Relaxed structures: Ga3Al2P2Sb3

Films of Ga3Al2P2Sb3 with (010) faces were cut to different thicknesses. Each has the bulk's composition, and bare surfaces. Indices refer to the conventional cell of the ordered crystal (Cm). The in-plane lattice was held at the bulk's, and all atoms relaxed.

Ga3Al2P2Sb3 (Cm), relaxed in r2SCAN (VASP):
{"group": "Cm", "cell": {"a": 13.774, "b": 4.148, "c": 10.143, "beta": 119.65}, "sites": [["Al", "2a", 0.0117, 0, 0.0029], ["Al", "2a", 0.4174, 0, 0.6309], ["Ga", "2a", 0.0977, 0.5, 0.3725], ["Ga", "2a", 0.1864, 0, 0.7931], ["Ga", "2a", 0.2866, 0.5, 0.2008], ["P", "2a", 0.0036, 0, 0.7622], ["P", "2a", 0.0958, 0.5, 0.1367], ["Sb", "2a", 0.2003, 0, 0.5424], ["Sb", "2a", 0.3001, 0.5, 0.9506], ["Sb", "2a", 0.4006, 0, 0.3578]]}

Ga3Al2P2Sb3 (Cm), relaxed in PBEsol (VASP):
{"group": "Cm", "cell": {"a": 13.73, "b": 4.142, "c": 10.112, "beta": 119.66}, "sites": [["Al", "2a", 0.0117, 0, 0.0032], ["Al", "2a", 0.4176, 0, 0.6314], ["Ga", "2a", 0.0976, 0.5, 0.3721], ["Ga", "2a", 0.1863, 0, 0.7929], ["Ga", "2a", 0.2865, 0.5, 0.201], ["P", "2a", 0.0038, 0, 0.7623], ["P", "2a", 0.0958, 0.5, 0.1367], ["Sb", "2a", 0.1999, 0, 0.5421], ["Sb", "2a", 0.3, 0.5, 0.9506], ["Sb", "2a", 0.4007, 0, 0.3578]]}

The (010) surface of Ga3Al2P2Sb3 (Cm), 4.1 Å film, relaxed in r2SCAN (VASP):
20
Lattice="12.4256 0.0001 0 -2.7179 9.7718 0 0 0 15.0712" pbc="T T F"
Sb 1.246 8.428 6.025
Sb -0.258 4.407 6.05
Sb 6.744 6.451 6.13
P 5.341 2.557 6.522
P 10.807 0.526 6.559
Al -0.553 6.818 7.131
Ga 3.773 0.989 7.257
Ga 10.58 2.713 7.328
Al 5.036 4.741 7.266
Ga 6.503 8.786 7.336
Ga 1.649 3.9 7.735
Ga 3.008 7.599 7.743
Ga 8.627 5.875 7.814
Al -2.536 9.627 7.805
Al 7.018 1.932 7.94
P 3.235 5.412 8.512
P 10.195 7.443 8.55
Sb 1.89 1.565 8.941
Sb 8.818 3.543 9.046
Sb 4.596 9.293 9.021

The (010) surface of Ga3Al2P2Sb3 (Cm), 4.1 Å film, relaxed in PBEsol (VASP):
20
Lattice="12.3832 0 0 -2.7086 9.7422 0 0 0 15.0712" pbc="T T F"
Sb 1.228 8.396 6.042
Sb -0.259 4.407 6.057
Sb 6.721 6.436 6.119
P 10.775 0.52 6.52
P 5.302 2.552 6.458
Al -0.557 6.796 7.186
Ga 3.764 0.99 7.266
Ga 10.555 2.695 7.329
Al 5.03 4.723 7.278
Ga 6.491 8.761 7.338
Ga 1.653 3.89 7.733
Ga 3.009 7.566 7.742
Ga 8.602 5.861 7.805
Al -2.516 9.594 7.793
Al 6.989 1.925 7.885
P 3.229 5.391 8.551
P 10.139 7.423 8.614
Sb 1.884 1.565 8.952
Sb 8.774 3.524 9.029
Sb 4.578 9.278 9.014

The (010) surface of Ga3Al2P2Sb3 (Cm), 6.2 Å film, relaxed in r2SCAN (VASP):
30
Lattice="12.4256 0.0001 0 -2.7179 9.7718 0 0 0 17.1424" pbc="T T F"
Sb 0.048 4.408 6.135
Sb 1.471 8.275 6.146
Sb 6.972 6.298 6.164
P 5.426 2.578 6.438
P 11.127 0.379 6.451
Ga 3.778 1.003 6.862
Ga 10.674 2.621 6.88
Al -0.632 6.846 6.919
Ga 6.574 8.793 6.865
Al 4.923 4.781 6.984
Sb 1.869 1.563 8.571
Al 6.411 2.183 8.571
Sb 8.799 3.419 8.571
Ga 1.222 4.143 8.571
P 3.277 5.423 8.571
Ga 8.21 6.02 8.571
P 10.193 7.425 8.571
Ga 2.584 7.743 8.571
Sb 4.651 9.419 8.571
Al 9.424 9.72 8.571
Al 4.923 4.781 10.158
Al -0.632 6.846 10.223
Ga 3.778 1.003 10.281
Ga 10.674 2.621 10.262
Ga 6.574 8.793 10.277
P 11.127 0.379 10.691
P 5.426 2.578 10.704
Sb 0.048 4.408 11.007
Sb 6.972 6.298 10.979
Sb 1.471 8.275 10.997

The (010) surface of Ga3Al2P2Sb3 (Cm), 6.2 Å film, relaxed in PBEsol (VASP):
30
Lattice="12.3832 0 0 -2.7086 9.7422 0 0 0 17.1424" pbc="T T F"
Sb 0.063 4.378 6.131
Sb 1.492 8.257 6.144
Sb 6.972 6.274 6.164
P 11.096 0.371 6.421
P 5.405 2.556 6.401
Ga 3.763 0.998 6.917
Ga 10.654 2.599 6.93
Ga 6.564 8.758 6.916
Al 4.943 4.757 7.031
Al -0.585 6.814 6.973
Sb 1.825 1.585 8.571
Al 6.3 2.21 8.571
Sb 8.746 3.388 8.571
Ga 1.168 4.204 8.571
P 3.262 5.41 8.571
Ga 8.149 6.011 8.571
P 10.155 7.401 8.571
Ga 2.526 7.716 8.571
Sb 4.626 9.421 8.571
Al 9.33 9.694 8.571
Al 4.943 4.757 10.111
Ga 3.763 0.998 10.225
Ga 10.654 2.599 10.212
Al -0.585 6.814 10.169
Ga 6.564 8.758 10.226
P 11.096 0.371 10.722
P 5.405 2.556 10.741
Sb 0.063 4.378 11.012
Sb 6.972 6.274 10.979
Sb 1.492 8.257 10.998

The (010) surface of Ga3Al2P2Sb3 (Cm), 8.3 Å film, relaxed in r2SCAN (VASP):
40
Lattice="12.4256 0.0001 0 -2.7179 9.7718 0 0 0 19.2136" pbc="T T F"
Sb 0.029 4.425 6.106
Sb 6.965 6.31 6.079
Sb 1.487 8.256 6.117
P 11.154 0.387 6.474
P 5.429 2.553 6.462
Ga 6.623 8.776 6.922
Ga 3.82 0.952 6.966
Ga 10.722 2.619 6.957
Al 5.019 4.755 7.087
Al -0.555 6.839 7.058
Ga 1.351 4.087 8.41
Ga 8.314 6.004 8.378
Ga 2.713 7.671 8.437
Al 6.513 2.117 8.495
Al 9.46 9.725 8.549
Sb 8.851 3.412 8.591
P 3.367 5.367 8.634
P 10.218 7.44 8.635
Sb 4.725 9.387 8.602
Sb 1.939 1.523 8.665
Sb 6.793 6.409 10.548
P 10.938 0.481 10.579
P 5.364 2.554 10.579
Sb -0.129 4.501 10.612
Sb 1.279 8.298 10.623
Al 4.606 4.839 10.664
Al -1.059 7.003 10.718
Ga 3.46 1.118 10.835
Ga 10.285 2.785 10.777
Ga 6.205 8.973 10.804
Al -2.553 9.641 12.127
Al 7.017 1.954 12.156
Ga 8.674 5.838 12.247
Ga 1.769 3.89 12.292
Ga 3.151 7.505 12.257
P 3.582 5.272 12.74
P 10.283 7.439 12.752
Sb 2.111 1.424 13.134
Sb 9.059 3.37 13.096
Sb 4.883 9.311 13.108

The (010) surface of Ga3Al2P2Sb3 (Cm), 8.3 Å film, relaxed in PBEsol (VASP):
40
Lattice="12.3832 0 0 -2.7086 9.7422 0 0 0 19.2136" pbc="T T F"
Sb 0.023 4.415 6.104
Sb 6.951 6.288 6.08
Sb 1.495 8.226 6.127
P 5.405 2.542 6.426
P 11.123 0.383 6.451
Ga 3.813 0.942 6.997
Ga 10.691 2.606 6.982
Ga 6.612 8.744 6.952
Al 5.022 4.737 7.121
Al -0.526 6.812 7.115
Ga 1.338 4.082 8.399
Ga 8.284 5.988 8.375
Ga 2.705 7.646 8.441
Al 6.468 2.117 8.477
Al 9.413 9.702 8.547
Sb 8.811 3.401 8.6
P 3.344 5.352 8.645
Sb 4.706 9.365 8.618
Sb 1.924 1.523 8.683
P 10.171 7.423 8.655
Sb 6.761 6.394 10.531
P 10.89 0.481 10.569
P 5.333 2.552 10.559
Sb -0.131 4.494 10.595
Sb 1.265 8.272 10.613
Al 4.576 4.831 10.667
Al -1.078 6.988 10.736
Ga 3.447 1.117 10.839
Ga 10.251 2.775 10.772
Ga 6.175 8.953 10.814
Al 7.02 1.941 12.098
Al -2.524 9.608 12.092
Ga 8.65 5.813 12.217
Ga 3.145 7.477 12.232
Ga 1.774 3.873 12.262
P 3.577 5.254 12.763
P 10.243 7.413 12.788
Sb 2.114 1.417 13.134
Sb 9.041 3.355 13.087
Sb 4.861 9.286 13.109
